Relaxed structures: Na2TaVS4

The V and Ta atoms of Na2TaVS4 were arranged in different patterns on the sites that they share. All patterns used one cell of 24 atoms with 6 of these sites, and the atoms and the lattice relaxed.

Na2TaVS4 (P-6m2), relaxed in HSE06 (VASP):
{"group": "P-6m2", "cell": {"a": 3.317, "c": 14.11}, "sites": [["Na", "2g", 0, 0, 0.2546], ["S", "2h", "1/3", "2/3", 0.1108], ["S", "2i", "2/3", "1/3", 0.3991], ["Ta", "1a", 0, 0, 0], ["V", "1b", 0, 0, 0.5]]}

Na2TaVS4 (P-6m2), relaxed in PBEsol (VASP):
{"group": "P-6m2", "cell": {"a": 3.308, "c": 14.098}, "sites": [["Na", "2g", 0, 0, 0.2545], ["S", "2h", "1/3", "2/3", 0.1111], ["S", "2i", "2/3", "1/3", 0.3989], ["Ta", "1a", 0, 0, 0], ["V", "1b", 0, 0, 0.5]]}

Na2TaVS4 (P-6m2), relaxed in MS0 (VASP):
{"group": "P-6m2", "cell": {"a": 3.349, "c": 13.992}, "sites": [["Na", "2g", 0, 0, 0.2555], ["S", "2h", "1/3", "2/3", 0.3974], ["S", "2i", "2/3", "1/3", 0.1113], ["Ta", "1a", 0, 0, 0], ["V", "1b", 0, 0, 0.5]]}

Na2TaVS4 (P-62m), relaxed in PBEsol (VASP):
{"group": "P-62m", "cell": {"a": 5.735, "c": 14.077}, "sites": [["Na", "2e", 0, 0, 0.2447], ["Na", "4h", "1/3", "2/3", 0.2503], ["S", "6i", 0, 0.3444, 0.1042], ["S", "6i", 0, 0.6774, 0.3925], ["Ta", "1a", 0, 0, 0], ["Ta", "2d", "1/3", "2/3", 0.5], ["V", "1b", 0, 0, 0.5], ["V", "2c", "1/3", "2/3", 0]]}

Na2TaVS4 (P-62m), relaxed in r2SCAN (VASP):
{"group": "P-62m", "cell": {"a": 5.811, "c": 14.008}, "sites": [["Na", "2e", 0, 0, 0.2462], ["Na", "4h", "1/3", "2/3", 0.2498], ["S", "6i", 0, 0.3415, 0.1054], ["S", "6i", 0, 0.6746, 0.3915], ["Ta", "1a", 0, 0, 0], ["Ta", "2d", "1/3", "2/3", 0.5], ["V", "1b", 0, 0, 0.5], ["V", "2c", "1/3", "2/3", 0]]}

Na2TaVS4 (P-6), relaxed in PBEsol (VASP):
{"group": "P-6", "cell": {"a": 5.737, "c": 14.077}, "sites": [["Na", "2g", 0, 0, 0.2473], ["Na", "2h", "1/3", "2/3", 0.2503], ["Na", "2i", "2/3", "1/3", 0.2477], ["S", "6l", 0.0106, 0.334, 0.1042], ["S", "6l", 0.3236, 0.3232, 0.3925], ["Ta", "1d", "1/3", "2/3", 0.5], ["Ta", "1e", "2/3", "1/3", 0], ["Ta", "1f", "2/3", "1/3", 0.5], ["V", "1a", 0, 0, 0], ["V", "1b", 0, 0, 0.5], ["V", "1c", "1/3", "2/3", 0]]}

Na2TaVS4 (P-6), relaxed in r2SCAN (VASP):
{"group": "P-6", "cell": {"a": 5.812, "c": 14.003}, "sites": [["Na", "2g", 0, 0, 0.2482], ["Na", "2h", "1/3", "2/3", 0.2496], ["Na", "2i", "2/3", "1/3", 0.2486], ["S", "6l", 0.0078, 0.3337, 0.1055], ["S", "6l", 0.3261, 0.3259, 0.3915], ["Ta", "1d", "1/3", "2/3", 0.5], ["Ta", "1e", "2/3", "1/3", 0], ["Ta", "1f", "2/3", "1/3", 0.5], ["V", "1a", 0, 0, 0], ["V", "1b", 0, 0, 0.5], ["V", "1c", "1/3", "2/3", 0]]}

Na2TaVS4 (P-6), relaxed in MS0 (VASP):
{"group": "P-6", "cell": {"a": 5.812, "c": 13.986}, "sites": [["Na", "2g", 0, 0, 0.2477], ["Na", "2h", "1/3", "2/3", 0.2494], ["Na", "2i", "2/3", "1/3", 0.2487], ["S", "6l", 0.0066, 0.3338, 0.1054], ["S", "6l", 0.3275, 0.3273, 0.3917], ["Ta", "1d", "1/3", "2/3", 0.5], ["Ta", "1e", "2/3", "1/3", 0], ["Ta", "1f", "2/3", "1/3", 0.5], ["V", "1a", 0, 0, 0], ["V", "1b", 0, 0, 0.5], ["V", "1c", "1/3", "2/3", 0]]}
